Relaxed structures: WO3

In WO3, every O atom was replaced by S or Se. Each began in the structure of WO3, and the atoms and the lattice relaxed within its symmetry.

WO3 (P6/mmm), relaxed in WC (SIESTA):
{"group": "P6/mmm", "cell": {"a": 7.398, "c": 3.806}, "sites": [["O", "3g", 0, 0.5, 0.5], ["O", "6l", 0.2141, 0.4282, 0], ["W", "3f", 0, 0.5, 0]]}

WS3 (P6/mmm), unstable to distortion according to a learned potential, relaxed in WC (SIESTA):
{"group": "P6/mmm", "cell": {"a": 9.023, "c": 4.633}, "sites": [["S", "3g", 0, 0.5, 0.5], ["S", "6l", 0.213, 0.426, 0], ["W", "3f", 0, 0.5, 0]]}

WSe3 (P6/mmm), unstable to distortion according to a learned potential, relaxed in WC (SIESTA):
{"group": "P6/mmm", "cell": {"a": 9.534, "c": 4.89}, "sites": [["Se", "3g", 0, 0.5, 0.5], ["Se", "6l", 0.2113, 0.4226, 0], ["W", "3f", 0, 0.5, 0]]}
